Relaxed structures: Ta4Mo3

Films of Ta4Mo3 with (100) faces were cut to different thicknesses. Each has the bulk's composition, and bare surfaces. Indices refer to the conventional cell of the ordered crystal (C2/m). On the cubic axes of the simpler crystal in which Mo and Ta aren't told apart, (100) is of the type {210}. The in-plane lattice was held at the bulk's, and all atoms relaxed.

The (100) surface of Ta4Mo3 (C2/m), 5.1 Å film, relaxed in r2SCAN (VASP):
7
Lattice="7.1793 0 0 0 3.2221 0 0 0 17.1919" pbc="T T F"
Ta 1.552 0 6.656
Mo 3.538 1.611 7.182
Ta 5.664 0 7.87
Mo 0.706 1.611 8.596
Ta 2.927 0 9.321
Mo 5.053 1.611 10.01
Ta 7.039 0 10.536

The (100) surface of Ta4Mo3 (C2/m), 5.1 Å film, relaxed in PBEsol (GPAW):
7
Lattice="7.1389 0 0 0 3.1965 0 0 0 17.1919" pbc="T T F"
Ta 1.536 0 6.668
Mo 3.518 1.598 7.198
Ta 5.633 0 7.867
Mo 0.702 1.598 8.596
Ta 2.91 0 9.325
Mo 5.025 1.598 9.993
Ta 7.006 0 10.524

The (100) surface of Ta4Mo3 (C2/m), 10.1 Å film, relaxed in r2SCAN (VASP):
14
Lattice="7.1793 0 0 0 3.2221 0 0 0 22.2648" pbc="T T F"
Ta 1.544 0 6.633
Mo 3.566 1.611 7.132
Ta 5.674 0 7.879
Mo 0.716 1.611 8.564
Ta 2.878 0 9.309
Mo 4.979 1.611 10.051
Ta 7.131 0 10.661
Ta 2.166 1.611 11.603
Mo 4.318 0 12.213
Ta 6.419 1.611 12.956
Mo 1.401 0 13.701
Ta 3.623 1.611 14.386
Mo 5.73 0 15.133
Ta 0.574 1.611 15.632

The (100) surface of Ta4Mo3 (C2/m), 10.1 Å film, relaxed in PBEsol (GPAW):
14
Lattice="7.1389 0 0 0 3.1965 0 0 0 22.2648" pbc="T T F"
Ta 1.509 0 6.664
Mo 3.53 1.598 7.174
Ta 5.634 0 7.897
Mo 0.704 1.598 8.594
Ta 2.858 0 9.322
Mo 4.952 1.598 10.062
Ta 7.09 0 10.671
Ta 2.155 1.598 11.594
Mo 4.293 0 12.203
Ta 6.387 1.598 12.942
Mo 1.402 0 13.671
Ta 3.611 1.598 14.368
Mo 5.714 0 15.091
Ta 0.596 1.598 15.601

The (100) surface of Ta4Mo3 (C2/m), 15.2 Å film, relaxed in r2SCAN (VASP):
21
Lattice="7.1793 0 0 0 3.2221 0 0 0 27.3377" pbc="T T F"
Ta 1.539 0 6.612
Mo 3.562 1.611 7.115
Ta 5.68 0 7.856
Mo 0.706 1.611 8.539
Ta 2.882 0 9.282
Mo 4.987 1.611 10.04
Ta 7.13 0 10.655
Ta 2.152 1.611 11.579
Mo 4.319 0 12.165
Ta 6.422 1.611 12.966
Mo 1.412 0 13.669
Ta 3.581 1.611 14.371
Mo 5.684 0 15.173
Ta 0.671 1.611 15.759
Ta 2.873 0 16.682
Mo 5.016 1.611 17.298
Ta 7.121 0 18.056
Mo 2.117 1.611 18.799
Ta 4.323 0 19.482
Mo 6.441 1.611 20.222
Ta 1.284 0 20.725

The (100) surface of Ta4Mo3 (C2/m), 15.2 Å film, relaxed in PBEsol (GPAW):
21
Lattice="7.1389 0 0 0 3.1965 0 0 0 27.3377" pbc="T T F"
Ta 1.509 0 6.667
Mo 3.529 1.598 7.183
Ta 5.64 0 7.891
Mo 0.692 1.598 8.591
Ta 2.862 0 9.319
Mo 4.958 1.598 10.072
Ta 7.086 0 10.689
Ta 2.136 1.598 11.588
Mo 4.289 0 12.18
Ta 6.385 1.598 12.973
Mo 1.404 0 13.669
Ta 3.562 1.598 14.365
Mo 5.658 0 15.158
Ta 0.672 1.598 15.749
Ta 2.86 0 16.649
Mo 4.988 1.598 17.266
Ta 7.085 0 18.019
Mo 2.115 1.598 18.746
Ta 4.306 0 19.447
Mo 6.418 1.598 20.155
Ta 1.298 0 20.671
